Relaxed structures: Cd2ZnTe3

Films of Cd2ZnTe3 with (11-20) faces were cut to different thicknesses. Each has the bulk's composition, and bare surfaces. Indices refer to the conventional cell of the ordered crystal (P3m1). On the cubic axes of the simpler crystal in which Zn and Cd aren't told apart, (11-20) is of the type {110}. The in-plane lattice was held at the bulk's, and all atoms relaxed.

The (11-20) surface of Cd2ZnTe3 (P3m1), 6.8 Å film, relaxed in PBE (Quantum ESPRESSO):
18
Lattice="11.2552 0 0 0 7.9293 0 0 0 17.5597" pbc="T T F"
Te 10.338 1.296 6.228
Te 6.384 6.581 6.25
Te 2.947 4.034 6.464
Cd 7.621 1.087 6.9
Cd 0.194 3.761 6.958
Zn 3.91 6.408 7.094
Te 2.812 0.208 8.78
Cd 11.143 0.249 8.78
Te 6.361 2.776 8.78
Zn 3.65 2.867 8.78
Cd 7.227 5.526 8.78
Te 10.133 5.473 8.78
Zn 3.91 6.408 10.466
Cd 0.194 3.761 10.602
Cd 7.621 1.087 10.659
Te 2.947 4.034 11.096
Te 10.338 1.296 11.332
Te 6.384 6.581 11.31

The (11-20) surface of Cd2ZnTe3 (P3m1), 9.1 Å film, relaxed in PBE (Quantum ESPRESSO):
24
Lattice="11.2552 0 0 0 7.9293 0 0 0 19.8396" pbc="T T F"
Te 10.305 1.329 6.13
Te 6.366 6.605 6.165
Te 2.959 4.02 6.482
Cd 7.638 1.043 6.996
Cd 0.23 3.692 7.078
Zn 3.956 6.369 7.184
Cd 11.225 0.137 8.533
Cd 7.343 5.41 8.539
Zn 3.694 2.766 8.705
Te 2.85 0.139 8.871
Te 6.386 2.727 8.87
Te 10.206 5.409 8.886
Te 10.206 1.444 10.954
Te 2.85 4.104 10.969
Te 6.386 6.691 10.97
Zn 3.694 6.73 11.135
Cd 7.343 1.446 11.3
Cd 11.225 4.102 11.307
Zn 3.956 2.404 12.656
Cd 7.638 5.008 12.844
Cd 0.23 7.657 12.762
Te 2.959 0.056 13.358
Te 6.366 2.641 13.675
Te 10.305 5.293 13.71
